Crystal record: FeAlN2O8 (C2)

This crystal was derived from GaAlN2O8 (C2; itself made from GaPO4 by substitution) by replacing Ga by Fe.

How was it computed?
PBE: plane-wave DFT (Quantum ESPRESSO), gave the structure
B3LYP: hybrid DFT (VASP), at the PBE geometry
SevenNet-l3i5: machine-learned potential, relaxed for itself

Computing times, on virtual CPUs of a shared server
Method | k-points | One run
PBE (Quantum ESPRESSO) | 5×5×4 | 2.9 min on 8 CPUs
SCAN (VASP) | 5×5×4 | not given
B3LYP (VASP) | 3×3×2 | not given
SevenNet-l3i5 | n/a | 1.3 s on 1 CPU
One run is the wall time to compute the 12-atom cell from scratch, at fixed geometry with those k-points, plus any analysis of its bands, orbitals and charges, which differs between methods.

The B3LYP k-mesh misses a band edge, which was reached by a step of 0.33 eV along the PBE bands. The spins were started parallel, and another order may lie lower.

Where are the atoms?
data_FeAlN2O8
_symmetry_space_group_name_H-M 'C2'
_symmetry_Int_Tables_number 5
_cell_length_a 6.272
_cell_length_b 6.45
_cell_length_c 6.717
_cell_angle_alpha 90
_cell_angle_beta 90.02
_cell_angle_gamma 90
loop_
_atom_site_label
_atom_site_fract_x
_atom_site_fract_y
_atom_site_fract_z
N1 0.3231 0.001 0.259
O1 0.1921 0.0017 0.4234
O2 0.2125 0.998 0.0791
O3 0.4463 0.1777 0.2569
O4 0.0501 0.3269 0.7298
Al1 0 0.1962 0.5
Fe1 0 0.7931 0

What does the calculation predict?
Property | Method and value
Band gap (eV) | PBE gives 0.59, B3LYP gives 3.28
Formation energy (eV/atom) | PBE gives −0.634
Spin moment per atom (μB) | PBE gives 0.42, B3LYP gives 0.42
Volume per atom (Å³) | PBE gives 11.32, SevenNet-l3i5 gives 10.95
Bulk modulus (GPa) | SevenNet-l3i5 gives 58

In PBE the valence edge is mainly O p and Fe d; the conduction edge is mainly Fe d. In VASP, PBE gives a band gap of 0.50 eV.

What is known of its stability?
At 0 K, SevenNet-l3i5 finds it unstable, with imaginary vibration in a supercell of 48 atoms (down to 89i cm⁻¹).